Relaxed structures: GaAs

Biaxial strain was applied to GaAs in the (0001) plane. Positive strain is tensile. The atoms and the rest of the lattice relaxed, so that the only stress is the imposed one.

GaAs (P63mc), -2.4% biaxial strain in the (0001) plane, relaxed in PBE:
{"group": "P6_3mc", "cell": {"a": 3.953, "c": 6.73}, "sites": [["As", "2b", "1/3", "2/3", 0.3718], ["Ga", "2b", "1/3", "2/3", 0.0022]]}

GaAs (P63mc), -1.2% biaxial strain in the (0001) plane, relaxed in PBE:
{"group": "P6_3mc", "cell": {"a": 4.001, "c": 6.7}, "sites": [["As", "2b", "1/3", "2/3", 0.373], ["Ga", "2b", "1/3", "2/3", 0.001]]}

GaAs (P63mc), +1.2% biaxial strain in the (0001) plane, relaxed in PBE:
{"group": "P6_3mc", "cell": {"a": 4.098, "c": 6.646}, "sites": [["As", "2b", "1/3", "2/3", 0.3751], ["Ga", "2b", "1/3", "2/3", 0.9989]]}

GaAs (P63mc), +2.4% biaxial strain in the (0001) plane, relaxed in PBE:
{"group": "P6_3mc", "cell": {"a": 4.147, "c": 6.625}, "sites": [["As", "2b", "1/3", "2/3", 0.376], ["Ga", "2b", "1/3", "2/3", 0.998]]}

GaAs (P63mc), +2.4% biaxial strain in the (0001) plane, other dimensions held, relaxed in PBE:
{"group": "P6_3mc", "cell": {"a": 4.147, "c": 6.672}, "sites": [["As", "2b", "1/3", "2/3", 0.3754], ["Ga", "2b", "1/3", "2/3", 0.9986]]}
